Relaxed structures: Zr2Al

One point defect at a time was put into strained Zr2Al: Al vacancy; C interstitial. The perfect cell has 24 atoms. Its lattice was held, and the atoms relaxed.

Zr2Al (I4/mcm), under -0.8% of biaxial strain in the (001) plane, relaxed in PBEsol (GPAW):
{"group": "I4/mcm", "cell": {"a": 6.731, "c": 5.363}, "sites": [["Al", "4a", 0, 0, 0.25], ["Zr", "8h", 0.1508, 0.3492, 0.5]]}

A neutral Al vacancy in Zr2Al (I4/mcm), under -0.8% of biaxial strain in the (001) plane, 24-atom cell, relaxed in PBEsol (GPAW):
{"group": "I422", "cell": {"a": 9.519, "c": 10.726}, "sites": [["Al", "2b", 0, 0, 0.5], ["Al", "4c", 0, 0.5, 0], ["Al", "4d", 0, 0.5, 0.25], ["Al", "4e", 0, 0, 0.2538], ["Zr", "16k", 0.0958, 0.2482, 0.1253], ["Zr", "16k", 0.1008, 0.2503, 0.627]]}

A neutral C interstitial in Zr2Al (I4/mcm), under -0.8% of biaxial strain in the (001) plane, 24-atom cell, relaxed in PBEsol (GPAW):
{"group": "Imm2", "cell": {"a": 9.519, "b": 10.726, "c": 9.519}, "sites": [["Al", "8e", 0.243, 0.1283, 0.2452], ["Al", "8e", 0.2465, 0.1243, 0.7522], ["C", "2b", 0, 0.5, 0.1525], ["Zr", "2a", 0, 0, 0.3461], ["Zr", "2a", 0, 0, 0.6505], ["Zr", "2b", 0, 0.5, 0.3709], ["Zr", "2b", 0, 0.5, 0.6612], ["Zr", "4c", 0.1495, 0, 0.9983], ["Zr", "4c", 0.1659, 0.5, 0.9912], ["Zr", "4d", 0, 0.2531, 0.8478], ["Zr", "4d", 0, 0.2668, 0.1465], ["Zr", "8e", 0.1518, 0.2482, 0.5009]]}
